Computed properties of NbRuAl2 (I-4m2)

The starting structure is that of NbAl3 (I4/mmm), with 1/3 of the Al replaced by Ru in one ordered arrangement.

How was it computed?
Structure relaxed by r2SCAN in our DFT code. Relaxed separately: PBEsol (our DFT code).

Computing times, on virtual CPUs of a shared Intel Xeon (Granite Rapids) server
Method | k-points | One run
r2SCAN (our DFT code) | 10×10×10 | 49 s on 1 CPU
r2SCAN (VASP) | 10×10×10 | not given
PBEsol (our DFT code) | 10×10×10 | 27 s on 1 CPU
r2SCAN+SOC (our DFT code) | 10×10×10 | 2.1 min on 2 CPUs
One run is the wall time to compute the 4-atom cell from scratch, at fixed geometry with those k-points, plus any analysis of its bands, orbitals and charges, which differs between methods.

The plasma energy is the unscreened one, from the bands' slopes on the Fermi surface, which was sampled on a fine grid of its own, and not on the k-mesh. It is not the plasmon's energy, which is shifted by transitions between bands. Among metals that have been measured, Drude fits to optical data mostly come within 10% of such values for simple and noble metals. They are up to about 40% lower for transition metals and their compounds, and lower still for strongly correlated ones. The mean over directions is a root mean square, and can be far from the value in any one direction: here the values in the basal plane and along c differ by a factor of up to 2.0. The product ρλ of resistivity and mean free path follows from the Fermi surface alone, which was sampled on a fine grid of its own, and not on the k-mesh. It assumes one mean free path λ for all electrons, and gives neither ρ nor λ by itself. The smaller it is, the less resistivity a thin film's or wire's surfaces add. As a guide to real films it is rough: among metals that have been measured, fits to resistivity against thickness match it for some, and are larger for most, at times tenfold. The mean over directions is a harmonic one, and can be far from the value in any one direction: here the values in the basal plane and along c differ by a factor of up to 3.6.

Where are the atoms?
The crystal is tetragonal (I-4m2). Its primitive cell in JSON:
{"lattice_angstrom": [[0.0, -3.9664, 0.0], [-3.9664, 0.0, 0.0], [1.9832, -1.9832, -3.8501]], "species": ["Al", "Al", "Nb", "Ru"], "fractional": [[0.5, 0.5, 0.0], [0.25, 0.25, 0.5], [0.0, 0.0, 0.0], [0.75, 0.75, 0.5]]}

What is known of its stability?
At 0 K, the machine-learned potential SevenNet-0 finds it unstable against strain.

What does the calculation predict?
Property | Method and value
Formation energy (eV/atom) | r2SCAN gives −0.413, PBEsol gives −0.350
Volume per atom (Å³) | r2SCAN gives 15.14, PBEsol gives 14.96
Drude plasma energy (mean over directions), in eV | r2SCAN gives 4.09, PBEsol gives 3.94
Resistivity times mean free path, ρλ (mean over directions), in 10⁻¹⁶ Ω m² | r2SCAN gives 14.2, PBEsol gives 13.9

It has no band gap in r2SCAN, and the states at the Fermi level are mainly Nb d and Ru d.